Trigonal Mg2Sc3Pd4 from first principles

The starting structure is a calculated one from the Alexandria database (agm005638002).

How was it computed?
We optimised the atoms and lattice with plane-wave r2SCAN in our DFT code, keeping the symmetry. We then ran the hybrid HSE06 (our DFT code) on the result. For comparison we relaxed it with PBEsol (our DFT code) and the machine-learned potential SevenNet-l3i5.

Computing times, on virtual CPUs of a shared AMD EPYC server
Method | k-points | One run
r2SCAN (our DFT code) | 9×9×4 | 56 s on 1 CPU
r2SCAN (VASP) | 9×9×4 | not given
PBEsol (our DFT code) | 9×9×4 | 32 s on 1 CPU
r2SCAN+SOC (our DFT code) | 9×9×4 | 69 s on 2 CPUs
HSE06 (our DFT code) | 9×9×4 | 60 s on 8 CPUs
HISS (our DFT code) | 9×9×4 | 57 s on 8 CPUs
SevenNet-l3i5 | n/a | under 1 s on 1 CPU
One run is the wall time to compute the 9-atom cell from scratch, at fixed geometry with those k-points, plus any analysis of its bands, orbitals and charges, which differs between methods.

HSE06 tends to make a metal's bands too wide and its moments too large, so a GGA is often nearer to measurement. The density of states is a broadened average over interpolated bands, and can be 20% or more from the value at the Fermi level itself.

Where are the atoms?
The crystal is trigonal, P-3m1 (No. 164), with a = 4.575 Å, c = 8.803 Å. Its sites are Mg 2d (2/3, 1/3, 0.211); Sc 1a (0, 0, 0), 2d (1/3, 2/3, 0.408); Pd 2c (0, 0, 0.333), 2d (1/3, 2/3, 0.101).

What does the calculation predict?
Property | r2SCAN | HSE06 | PBEsol | SevenNet-l3i5
Formation energy (eV/atom) | −0.731 | n/a | −0.706 | −0.734
Volume per atom (Å³) | 17.73 | n/a | 17.28 | 18.07
Bulk modulus (GPa) | n/a | n/a | 95 | 76
Density of states at E_F (states/eV per atom) | 0.70 | 0.57 | 0.77 | n/a
Shear modulus (GPa) | n/a | n/a | 20 | 14
Debye temperature from elasticity (K) | n/a | n/a | 229 | 193
Highest phonon at Γ (cm⁻¹) | n/a | n/a | 270 | 230

It has no band gap in r2SCAN. It has none in HSE06 or HISS either.

What is known of its stability?
At 0 K, PBEsol finds no imaginary vibration at the zone centre, though SevenNet-l3i5 finds it unstable, with imaginary vibration in a supercell of 72 atoms (down to 34i cm⁻¹).